Computed properties of NbAlN (P4/nmm)

This crystal was modelled from TaAlN (P4/nmm; itself made from TaMoN by substitution) by replacing Ta by Nb.

We optimised the atoms and lattice with plane-wave PBE in VASP, keeping the symmetry. For comparison we relaxed it with the machine-learned potential PET-OMAD-S.

Computing times, on virtual CPUs of a shared server
Method | k-points | One run
PBE (VASP) | 14×14×5 | 2.4 min on 1 CPU
PET-OMAD-S | n/a | under 1 s on 1 CPU
One run is the wall time to compute the 6-atom cell from scratch, at fixed geometry with those k-points, plus any analysis of its bands, orbitals and charges, which differs between methods.

A machine-learned potential finds that this structure, once disturbed, distorts and gains at least 26 meV per atom. The density of states is a broadened average over interpolated bands, and can be 20% or more from the value at the Fermi level itself.

The crystal is tetragonal (P4/nmm). Its primitive cell in POSCAR format:
NbAlN
1.0
2.9674 0 0
0 2.9674 0
0 0 8.9977
N Al Nb
2 2 2
Direct
0 0.5 0.4007
0.5 0 0.5993
0.5 0 0.8839
0 0.5 0.1161
0 0.5 0.6531
0.5 0 0.3469

Property | PBE | PET-OMAD-S
Formation energy (eV/atom) | −0.587 | −0.697
Volume per atom (Å³) | 13.20 | 13.01
Density of states at E_F (states/eV per atom) | 0.38 | n/a

It has no band gap in PBE, and the states at the Fermi level are mainly Nb d.

At 0 K, PET-OMAD-S finds it unstable against strain.